Relaxed structures: GaInAl2N4

A uniaxial stress strained GaInAl2N4 along [001]. Positive strain is tensile. Indices refer to the conventional cell of the ordered crystal (C2/m). On the hexagonal axes of the simpler crystal in which Ga and In aren't told apart, [001] is of the type <10-10>. The atoms and the rest of the lattice relaxed, so that the only stress is the imposed one.

GaInAl2N4 (C2/m), -1.5% uniaxial strain along [001], relaxed in HSE06 (VASP):
{"group": "C2/m", "cell": {"a": 10.016, "b": 3.007, "c": 5.144, "beta": 100.15}, "sites": [["Al", "4i", 0.2477, 0.5, 0.7455], ["Ga", "2c", 0, 0, 0.5], ["In", "2b", 0, 0.5, 0], ["N", "4i", 0.1321, 0.5, 0.3895], ["N", "4i", 0.1392, 0, 0.8681]]}

GaInAl2N4 (C2/m), -1.5% uniaxial strain along [001], relaxed in PBEsol (VASP):
{"group": "C2/m", "cell": {"a": 10.043, "b": 3.015, "c": 5.154, "beta": 100.14}, "sites": [["Al", "4i", 0.2483, 0.5, 0.746], ["Ga", "2c", 0, 0, 0.5], ["In", "2b", 0, 0.5, 0], ["N", "4i", 0.1324, 0.5, 0.3896], ["N", "4i", 0.1397, 0, 0.8683]]}

GaInAl2N4 (C2/m), -1.5% uniaxial strain along [001], relaxed in r2SCAN (VASP):
{"group": "C2/m", "cell": {"a": 10.044, "b": 3.013, "c": 5.154, "beta": 100.15}, "sites": [["Al", "4i", 0.2477, 0.5, 0.7455], ["Ga", "2c", 0, 0, 0.5], ["In", "2b", 0, 0.5, 0], ["N", "4i", 0.1325, 0.5, 0.3897], ["N", "4i", 0.1397, 0, 0.8683]]}

GaInAl2N4 (C2/m), -0.75% uniaxial strain along [001], relaxed in HSE06 (VASP):
{"group": "C2/m", "cell": {"a": 10.002, "b": 3.0, "c": 5.183, "beta": 100.05}, "sites": [["Al", "4i", 0.2475, 0.5, 0.7446], ["Ga", "2c", 0, 0, 0.5], ["In", "2b", 0, 0.5, 0], ["N", "4i", 0.1321, 0.5, 0.3888], ["N", "4i", 0.1391, 0, 0.8669]]}

GaInAl2N4 (C2/m), -0.75% uniaxial strain along [001], relaxed in PBEsol (VASP):
{"group": "C2/m", "cell": {"a": 10.029, "b": 3.008, "c": 5.193, "beta": 100.05}, "sites": [["Al", "4i", 0.248, 0.5, 0.7452], ["Ga", "2c", 0, 0, 0.5], ["In", "2b", 0, 0.5, 0], ["N", "4i", 0.1324, 0.5, 0.389], ["N", "4i", 0.1396, 0, 0.8673]]}

GaInAl2N4 (C2/m), -0.75% uniaxial strain along [001], relaxed in r2SCAN (VASP):
{"group": "C2/m", "cell": {"a": 10.03, "b": 3.006, "c": 5.193, "beta": 100.05}, "sites": [["Al", "4i", 0.2474, 0.5, 0.7446], ["Ga", "2c", 0, 0, 0.5], ["In", "2b", 0, 0.5, 0], ["N", "4i", 0.1325, 0.5, 0.389], ["N", "4i", 0.1396, 0, 0.867]]}

GaInAl2N4 (C2/m), +0.75% uniaxial strain along [001], relaxed in HSE06 (VASP):
{"group": "C2/m", "cell": {"a": 9.974, "b": 2.985, "c": 5.261, "beta": 99.77}, "sites": [["Al", "4i", 0.2467, 0.5, 0.7419], ["Ga", "2c", 0, 0, 0.5], ["In", "2b", 0, 0.5, 0], ["N", "4i", 0.1322, 0.5, 0.3868], ["N", "4i", 0.1385, 0, 0.8631]]}

GaInAl2N4 (C2/m), +0.75% uniaxial strain along [001], relaxed in PBEsol (VASP):
{"group": "C2/m", "cell": {"a": 10.001, "b": 2.995, "c": 5.272, "beta": 99.83}, "sites": [["Al", "4i", 0.2474, 0.5, 0.7429], ["Ga", "2c", 0, 0, 0.5], ["In", "2b", 0, 0.5, 0], ["N", "4i", 0.1324, 0.5, 0.3873], ["N", "4i", 0.1392, 0, 0.8641]]}

GaInAl2N4 (C2/m), +0.75% uniaxial strain along [001], relaxed in r2SCAN (VASP):
{"group": "C2/m", "cell": {"a": 10.001, "b": 2.992, "c": 5.272, "beta": 99.77}, "sites": [["Al", "4i", 0.2467, 0.5, 0.7418], ["Ga", "2c", 0, 0, 0.5], ["In", "2b", 0, 0.5, 0], ["N", "4i", 0.1326, 0.5, 0.3871], ["N", "4i", 0.1391, 0, 0.8632]]}

GaInAl2N4 (C2/m), +1.5% uniaxial strain along [001], relaxed in HSE06 (VASP):
{"group": "C2/m", "cell": {"a": 9.959, "b": 2.978, "c": 5.3, "beta": 99.6}, "sites": [["Al", "4i", 0.2462, 0.5, 0.7399], ["Ga", "2c", 0, 0, 0.5], ["In", "2b", 0, 0.5, 0], ["N", "4i", 0.1323, 0.5, 0.3854], ["N", "4i", 0.1381, 0, 0.8602]]}

GaInAl2N4 (C2/m), +1.5% uniaxial strain along [001], relaxed in PBEsol (VASP):
{"group": "C2/m", "cell": {"a": 9.986, "b": 2.988, "c": 5.311, "beta": 99.69}, "sites": [["Al", "4i", 0.247, 0.5, 0.7413], ["Ga", "2c", 0, 0, 0.5], ["In", "2b", 0, 0.5, 0], ["N", "4i", 0.1325, 0.5, 0.3862], ["N", "4i", 0.1388, 0, 0.8617]]}

GaInAl2N4 (C2/m), +1.5% uniaxial strain along [001], relaxed in r2SCAN (VASP):
{"group": "C2/m", "cell": {"a": 9.986, "b": 2.985, "c": 5.311, "beta": 99.6}, "sites": [["Al", "4i", 0.2461, 0.5, 0.7397], ["Ga", "2c", 0, 0, 0.5], ["In", "2b", 0, 0.5, 0], ["N", "4i", 0.1327, 0.5, 0.3857], ["N", "4i", 0.1386, 0, 0.8603]]}

GaInAl2N4 (C2/m), +1.5% uniaxial strain along [001], other dimensions held, relaxed in HSE06 (VASP):
{"group": "C2/m", "cell": {"a": 9.992, "b": 2.992, "c": 5.3, "beta": 100.06}, "sites": [["Al", "4i", 0.2461, 0.5, 0.7403], ["Ga", "2c", 0, 0, 0.5], ["In", "2b", 0, 0.5, 0], ["N", "4i", 0.1323, 0.5, 0.3854], ["N", "4i", 0.138, 0, 0.8604]]}

GaInAl2N4 (C2/m), +1.5% uniaxial strain along [001], other dimensions held, relaxed in PBEsol (VASP):
{"group": "C2/m", "cell": {"a": 10.02, "b": 3.001, "c": 5.311, "beta": 100.1}, "sites": [["Al", "4i", 0.2469, 0.5, 0.7416], ["Ga", "2c", 0, 0, 0.5], ["In", "2b", 0, 0.5, 0], ["N", "4i", 0.1326, 0.5, 0.386], ["N", "4i", 0.1388, 0, 0.8617]]}

GaInAl2N4 (C2/m), +1.5% uniaxial strain along [001], other dimensions held, relaxed in r2SCAN (VASP):
{"group": "C2/m", "cell": {"a": 10.02, "b": 2.999, "c": 5.311, "beta": 100.06}, "sites": [["Al", "4i", 0.246, 0.5, 0.7402], ["Ga", "2c", 0, 0, 0.5], ["In", "2b", 0, 0.5, 0], ["N", "4i", 0.1328, 0.5, 0.3857], ["N", "4i", 0.1386, 0, 0.8605]]}
